Computed properties of CaHfCu4 (P-6m2)

This crystal was built from CaHfMn4 (P-6m2; itself made from ErFe2 by substitution) by replacing Mn by Cu.

PBE: plane-wave DFT (VASP), gave the structure
MACE-MPA-0: machine-learned potential, relaxed for itself
SCAN: meta-GGA DFT (VASP), at the PBE geometry

Computing times, on virtual CPUs of a shared server
Method | k-points | One run
PBE (VASP) | 8×8×4 | 87 s on 8 CPUs
SCAN (VASP) | 8×8×4 | 9.5 min on 12 CPUs
MACE-MPA-0 | n/a | under 1 s on 1 CPU
One run is the wall time to compute the 12-atom cell from scratch, at fixed geometry with those k-points, plus any analysis of its bands, orbitals and charges, which differs between methods.

The density of states is a broadened average over interpolated bands, and can be 20% or more from the value at the Fermi level itself.

data_CaHfCu4
_symmetry_space_group_name_H-M 'P-6m2'
_symmetry_Int_Tables_number 187
_cell_length_a 5.166
_cell_length_b 5.166
_cell_length_c 8.348
_cell_angle_alpha 90
_cell_angle_beta 90
_cell_angle_gamma 120
loop_
_atom_site_label
_atom_site_fract_x
_atom_site_fract_y
_atom_site_fract_z
Ca1 0.3333 0.6667 0.3086
Cu1 0.6667 0.3333 0.2522
Cu2 0.5014 0.0029 0
Cu3 0.3281 0.164 0.5
Hf1 0 0 0.1791

At 0 K, MACE-MPA-0 finds a vibration that is very soft or unstable.

Property | PBE | MACE-MPA-0 | SCAN
Formation energy (eV/atom) | −0.028 | −0.032 | n/a
Volume per atom (Å³) | 16.08 | 16.03 | n/a
Bulk modulus (GPa) | n/a | 86 | n/a
Density of states within 0.4 eV of E_F (states/eV per atom) | 0.72 | n/a | 0.65

It has no band gap in PBE.